Relaxed structures: HfVSe4

Sheets with different numbers of layers were taken from layered HfVSe4, stacked as in the bulk. Each sheet stands free in vacuum, and its atoms and in-plane lattice relaxed.

HfVSe4 (P21/m), spin-polarized, relaxed in rVV10:
{"group": "P2_1/m", "cell": {"a": 8.723, "b": 3.63, "c": 8.886, "beta": 90.81}, "sites": [["Hf", "2e", 0.3679, 0.25, 0.136], ["Se", "2e", 0.083, 0.75, 0.6682], ["Se", "2e", 0.15, 0.75, 0.0964], ["Se", "2e", 0.324, 0.25, 0.4316], ["Se", "2e", 0.4064, 0.25, 0.8301], ["V", "2e", 0.1155, 0.75, 0.3951]]}

A sheet of HfVSe4 (P21/m), 1 layer, spin-polarized, relaxed in r2SCAN+D3(BJ):
12
Lattice="12.371 0 0 0 3.5729 0 0 0 16.2577" pbc="T T F"
Se 3.568 0.893 6.532
Se 0.297 2.68 6.541
Se 9.751 0.893 6.575
Se 6.825 2.68 6.606
Hf 1.382 0.893 8.115
V 7.86 0.893 8.1
Hf 4.692 2.68 8.143
V 10.585 2.68 8.158
Se 5.777 0.893 9.717
Se 11.62 0.893 9.651
Se 2.506 2.68 9.725
Se 8.695 2.68 9.683

A sheet of HfVSe4 (P21/m), 1 layer, spin-polarized, relaxed in rVV10:
12
Lattice="12.4916 0 0 0 3.6125 0 0 0 16.2577" pbc="T T F"
Se 3.599 0.903 6.502
Se 0.293 2.709 6.518
Se 9.849 0.903 6.552
Se 6.898 2.709 6.575
Hf 1.392 0.903 8.122
V 7.941 0.903 8.098
Hf 4.741 2.709 8.135
V 10.684 2.709 8.16
Se 5.84 0.903 9.739
Se 11.727 0.903 9.683
Se 8.776 2.709 9.705
Se 2.534 2.709 9.755

A sheet of HfVSe4 (P21/m), 2 layers, spin-polarized, relaxed in r2SCAN+D3(BJ):
24
Lattice="12.3865 0 0 0 3.5778 0 0 0 22.4413" pbc="T T F"
Se 3.54 0.894 6.493
Se 0.259 2.683 6.548
Se 9.754 0.894 6.631
Se 6.84 2.683 6.6
Hf 1.371 0.894 8.094
V 7.84 0.894 8.129
Hf 4.684 2.683 8.087
V 10.581 2.683 8.22
Se 5.73 0.894 9.678
Se 11.649 0.894 9.672
Se 2.506 2.683 9.69
Se 8.668 2.683 9.706
Se 3.495 0.894 12.735
Se 9.658 0.894 12.751
Se 0.515 2.683 12.769
Se 6.433 2.683 12.763
V 1.583 0.894 14.221
V 4.323 2.683 14.313
Hf 10.792 2.683 14.347
Hf 7.479 0.894 14.354
Se 5.323 0.894 15.841
Se 2.41 2.683 15.81
Se 11.904 0.894 15.893
Se 8.624 2.683 15.948

A sheet of HfVSe4 (P21/m), 2 layers, spin-polarized, relaxed in rVV10:
24
Lattice="12.5091 0 0 0 3.621 0 0 0 22.4413" pbc="T T F"
Se 3.574 0.905 6.446
Se 0.252 2.716 6.511
Se 9.854 0.905 6.605
Se 6.924 2.716 6.562
Hf 1.381 0.905 8.083
V 7.927 0.905 8.125
Hf 4.737 2.716 8.061
V 10.682 2.716 8.221
Se 5.792 0.905 9.689
Se 11.764 0.905 9.699
Se 2.536 2.716 9.703
Se 8.755 2.716 9.731
Se 3.529 0.905 12.71
Se 9.748 0.905 12.738
Se 0.52 2.716 12.742
Se 6.492 2.716 12.753
V 1.602 0.905 14.22
V 4.357 2.716 14.316
Hf 7.547 0.905 14.381
Hf 10.903 2.716 14.358
Se 2.43 2.716 15.836
Se 5.36 0.905 15.879
Se 12.032 0.905 15.93
Se 8.71 2.716 15.995
